Au2Cu3AgIn8 (P1)

Au2Cu3AgIn8 was derived from AuAg2Sn4 (C2/m) by replacing Sn by In, then replacing 75% of the Ag by Cu in an ordered pattern.

Structure relaxed by r2SCAN in a DFT program. Relaxed separately: PBEsol and the machine-learned potential MACE-MPA-0.

Computing times, on virtual CPUs of a shared AMD EPYC server
Method | k-points | One run
r2SCAN | 7×6×7 | 4.2 min on 8 CPUs
PBEsol | 7×6×7 | 5.7 min on 4 CPUs
r2SCAN+D3(BJ)-ATM | 7×6×7 | 3.6 min on 4 CPUs
HSE06 | 7×6×7 | 4.3 min on 16 CPUs
MACE-MPA-0 | n/a | under 1 s on 1 CPU
One run is the wall time to compute the 14-atom cell from scratch, at fixed geometry with those k-points, plus any analysis of its bands, orbitals and charges, which differs between methods.

The density of states is a broadened average over interpolated bands, and can be 20% or more from the value at the Fermi level itself. The k-mesh alone changes the proportions of a cell here by 0.8%, so axial ratios and single lattice constants are uncertain by about that much.

The crystal is triclinic (P1). Its primitive cell in extended XYZ format, in Å:
14
Lattice="-2.1786 -6.4954 -0.0142 -4.3197 1.7318 -5.1757 4.3082 1.7599 -5.1554" pbc="T T T"
Cu -2.187 -0.835 -8.571
Cu 0.025 -2.172 -1.761
Cu -0.05 -0.421 -6.925
Ag -2.171 -2.533 -3.425
In -2.163 -2.116 -6.217
In -2.172 -3.874 -0.95
In 0.06 -0.878 -4.199
In -0.108 0.869 -9.364
In -2.174 1.368 -6.925
In 2.16 1.47 -6.885
In 0.007 -4.439 -3.398
In -4.366 -4.423 -3.425
Au -4.31 1.726 -5.179
Au -0.015 1.713 -5.189

Method | Formation energy (eV/atom) | Volume per atom (Å³) | Bulk modulus (GPa) | Density of states within 0.4 eV of E_F (states/eV per atom)
r2SCAN | −0.114 | 20.66 | n/a | 0.35
PBEsol | −0.084 | 20.22 | n/a | 0.36
MACE-MPA-0 | −0.078 | 21.54 | 61 | n/a

It has no band gap in r2SCAN, and the states at the Fermi level are mainly In p. It has none in HSE06 either.

At 0 K, MACE-MPA-0 finds no imaginary vibration in a supercell of 28 atoms. Its r2SCAN energy of mixing from AuAg2In4 and AuCu2In4 in the C2/m structure is +9 meV/atom.